Mo2RhS2Se4 (P3m1)

Mo2RhS2Se4 was modelled from Mo2CrS2Se4 (P3m1) by replacing Cr by Rh.

The geometry is from r2SCAN+rVV10 (our DFT code, 500 eV cutoff) under symmetry constraints. Single-point runs followed with the hybrid HSE06 (VASP). Values from rVV10 (our DFT code) and optB88-vdW (VASP) follow a separate relaxation.

Computing times, on virtual CPUs of a shared AMD EPYC server
Method | k-points | One run
r2SCAN+rVV10 (our DFT code) | 11×11×2 | 72 s on 1 CPU
rVV10 (our DFT code) | 11×11×2 | 52 s on 1 CPU
optB88-vdW (VASP) | 11×11×2 | not given
r2SCAN (our DFT code) | 11×11×2 | 62 s on 1 CPU
r2SCAN-L (VASP) | 11×11×2 | not given
HSE06 (VASP) | 10×10×2 | not given
One run is the wall time to compute the 9-atom cell from scratch, at fixed geometry with those k-points, plus any analysis of its bands, orbitals and charges, which differs between methods. HSE06 (VASP) takes its exact exchange from every second k-point along each axis.

A machine-learned potential finds that this structure, once disturbed, distorts and gains at least 33 meV per atom. The formation energy's elemental references include the S8 molecule. HSE06 tends to make a metal's bands too wide and its moments too large, so a GGA is often nearer to measurement. The density of states is a broadened average over interpolated bands, and can be 20% or more from the value at the Fermi level itself.

Trigonal, P3m1 (No. 156), with a = 3.307 Å, c = 19.474 Å
S 1b (1/3, 2/3, 0.0702), 1b (1/3, 2/3, 0.9240)
Rh 1a (0, 0, 0.0027)
Se 1a (0, 0, 0.5967), 1a (0, 0, 0.7668), 1b (1/3, 2/3, 0.2610), 1b (1/3, 2/3, 0.4311)
Mo 1a (0, 0, 0.3460), 1b (1/3, 2/3, 0.6818)

Property | Method and value
Formation energy (eV/atom) | r2SCAN+rVV10 gives −0.547, rVV10 gives −0.431, optB88-vdW gives −0.498
Volume per atom (Å³) | r2SCAN+rVV10 gives 20.49, rVV10 gives 21.09, optB88-vdW gives 20.82
Density of states at E_F (states/eV per atom) | r2SCAN+rVV10 gives 0.26, HSE06 gives 0.16, rVV10 gives 0.31, optB88-vdW gives 0.30
Highest phonon at Γ (cm⁻¹) | r2SCAN+rVV10 gives 353, rVV10 gives 329

It has no band gap in r2SCAN+rVV10, and the states at the Fermi level are mainly S p and Rh d. It has none in HSE06 either.

At 0 K, r2SCAN+rVV10 finds a vibration that is very soft or unstable.